Computed properties of VTa2NbC4 (Pmm2)

The starting structure is that of TaC (Fm-3m), with 1/4 of the Ta replaced by Nb and 1/4 of the Ta replaced by V in one ordered arrangement.

Method
Structure relaxed by r2SCAN in the program VASP. Relaxed separately: PBEsol (VASP), the machine-learned potential PET-OMAD-S and LDA (GPAW).

Computing times, on virtual CPUs of a shared Intel Xeon server
Method | k-points | One run
r2SCAN (VASP) | 11×8×6 | not given
r2SCAN (GPAW) | 11×8×6 | 2.3 min on 8 CPUs
PBEsol (VASP) | 11×8×6 | not given
LDA (GPAW) | 11×8×6 | 3.9 min on 2 CPUs
r2SCAN+rVV10 (VASP) | 11×8×6 | not given
PET-OMAD-S | n/a | under 1 s on 1 CPU
One run is the wall time to compute the 8-atom cell from scratch, at fixed geometry with those k-points, plus any analysis of its bands, orbitals and charges, which differs between methods.

The formation energy's elemental references include diamond-cubic C. The density of states is a broadened average over interpolated bands, and can be 20% or more from the value at the Fermi level itself. The k-mesh alone can make changes of about 3% in the density of states, so its trend here is hardly resolved. A review of the runs doubts the density of states, as the average over energy may be far from the value at the Fermi level itself, and can even change the other way.

Structure
The crystal is orthorhombic (Pmm2). Its primitive cell in extended XYZ format, in Å:
8
Lattice="3.1247 0 0 0 0 -4.404 0 6.2317 0" pbc="T T T"
C 0 3.101 -2.202
C 0 0.014 -2.202
C 1.562 1.525 0
C 1.562 4.711 0
V 0 6.211 0
Nb 1.562 4.725 -2.202
Ta 0 3.131 0
Ta 1.562 1.509 -2.202

Properties
Property | r2SCAN | PBEsol | PET-OMAD-S | LDA
Formation energy (eV/atom) | −0.656 | −0.593 | −0.601 | −0.607
Volume per atom (Å³) | 10.72 | 10.51 | 10.50 | 10.28
Bulk modulus (GPa) | n/a | 327 | 291 | n/a
Density of states at E_F (states/eV per atom) | 0.40 | 0.41 | n/a | 0.40
Shear modulus (GPa) | n/a | 225 | 159 | n/a
Debye temperature from elasticity (K) | n/a | 682 | 577 | n/a

It has no band gap in r2SCAN, and the states at the Fermi level are mainly V d and Ta d.

Stability
At 0 K, PBEsol finds no imaginary vibration at the zone centre, though PET-OMAD-S finds it unstable, with imaginary vibration in a supercell of 32 atoms (down to 101i cm⁻¹).